Relaxed structures: Ge2Si

The crystal structure of Ge2Si was changed from I4/mmm to MoSi2 type or AlB2 type. The composition was held, and the atoms and the lattice relaxed within each structure's symmetry.

Ge2Si (I4/mmm), started as I4/mmm, relaxed in AM05 (Quantum ESPRESSO):
{"group": "I4/mmm", "cell": {"a": 4.424, "c": 5.808}, "sites": [["Ge", "4d", 0, 0.5, 0.25], ["Si", "2a", 0, 0, 0]]}

Ge2Si (I4/mmm), started as I4/mmm, relaxed in SCAN (VASP):
{"group": "I4/mmm", "cell": {"a": 4.46, "c": 5.815}, "sites": [["Ge", "4d", 0, 0.5, 0.25], ["Si", "2a", 0, 0, 0]]}

Ge2Si (I4/mmm), started as I4/mmm, relaxed in TM (VASP):
{"group": "I4/mmm", "cell": {"a": 4.396, "c": 5.742}, "sites": [["Ge", "4d", 0, 0.5, 0.25], ["Si", "2a", 0, 0, 0]]}

Ge2Si (I4/mmm), started as MoSi2 type, relaxed in r2SCAN (VASP):
{"group": "I4/mmm", "cell": {"a": 3.232, "c": 10.863}, "sites": [["Ge", "4e", 0, 0, 0.3702], ["Si", "2a", 0, 0, 0]]}

Ge2Si (I4/mmm), started as MoSi2 type, relaxed in AM05 (Quantum ESPRESSO):
{"group": "I4/mmm", "cell": {"a": 3.189, "c": 10.107}, "sites": [["Ge", "4e", 0, 0, 0.3537], ["Si", "2a", 0, 0, 0]]}

Ge2Si (I4/mmm), started as MoSi2 type, relaxed in SCAN (VASP):
{"group": "I4/mmm", "cell": {"a": 3.209, "c": 10.578}, "sites": [["Ge", "4e", 0, 0, 0.3638], ["Si", "2a", 0, 0, 0]]}

Ge2Si (I4/mmm), started as MoSi2 type, relaxed in r2SCAN-L (VASP):
{"group": "I4/mmm", "cell": {"a": 3.265, "c": 10.956}, "sites": [["Ge", "4e", 0, 0, 0.3715], ["Si", "2a", 0, 0, 0]]}
